Ba2CoPO6 (Fm-3m)

This crystal was built from Sr2CoBiO6 (I4/m) by replacing Bi by P, then replacing Sr by Ba.

The geometry is from PBEsol (our DFT code, 420 eV cutoff) under symmetry constraints. Values from the machine-learned potential MACE-MPA-0 and r2SCAN (our DFT code) follow a separate relaxation.

Computing times, on virtual CPUs of a shared AMD EPYC server
Method | k-points | One run
PBEsol (our DFT code) | 8×8×8 | 33 s on 1 CPU
r2SCAN (our DFT code) | 8×8×8 | 31 s on 1 CPU
MS-B86bl (VASP) | 8×8×8 | not given
MACE-MPA-0 | n/a | under 1 s on 1 CPU
PBEsol+DMFT (w2dynamics) | 14×14×14 | not given
One run is the wall time to compute the 10-atom cell from scratch, at fixed geometry with those k-points, plus any analysis of its bands, orbitals and charges, which differs between methods. DMFT's k-points and times are for primitive cells, which can have fewer atoms, and one run covers its bands and all the iterations of its loop.

PBEsol often misses the gap of magnetic compounds like this one. The formation energy's elemental references include orthorhombic P. The density of states is a broadened average over interpolated bands, and can be 20% or more from the value at the Fermi level itself. Bulk Ba2CoPO6 was computed with parallel spins. At its relaxed geometry under PBEsol, the lower of two antiparallel starts ends within 15 meV per magnetic atom, so the true order is left open. A review of the runs doubts the band gap and density of states from r2SCAN (our DFT code), as the run may have ended in a false, metastable or unconverged electronic or spin state.

The crystal is cubic (Fm-3m). Its primitive cell in extended XYZ format, in Å:
10
Lattice="-2.7277 2.7277 3.8575 2.7277 -2.7277 3.8575 2.7277 2.7277 -3.8575" pbc="T T T"
O 0 0 5.961
O 0 0 1.754
O 1.487 -1.487 3.857
O -1.487 1.487 3.857
O 1.241 1.241 0
O 1.487 1.487 3.857
Co 0 0 3.857
Ba 2.728 0 1.929
Ba 0 2.728 1.929
P 0 0 0

Method | Formation energy (eV/atom) | Spin moment per atom (μB) | Volume per atom (Å³) | Density of states at E_F (states/eV per atom)
PBEsol | −2.082 | 0.40 | 11.48 | 0.42
MACE-MPA-0 | n/a | n/a | 12.30 | n/a
r2SCAN | −2.211 | 0.40 | 11.73 | 0.45

It has no band gap in PBEsol, and the states at the Fermi level are mainly Co d and O p. The hybrid HSE06 in our DFT code has no result, as its electronic state failed the program's own checks. The hybrid HSE06 in the program VASP has no result, as it failed a test of convergence. Dynamical mean-field theory (PBEsol+DMFT in w2dynamics; U = 8.1 eV and J = 0.88 eV on Co d; a static U of 8 eV on O p and 2 eV on P p) describes the paramagnet at 600 K. Such results depend on U and J, and a gap is typically 0.6 eV off. The paramagnet is an insulator, whose states are 58% Co d just below the gap and 93% just above. It has a gap of about 4.1 eV and unscreened d moments of up to 3.8 μB.

At 0 K, PBEsol finds it unstable against strain.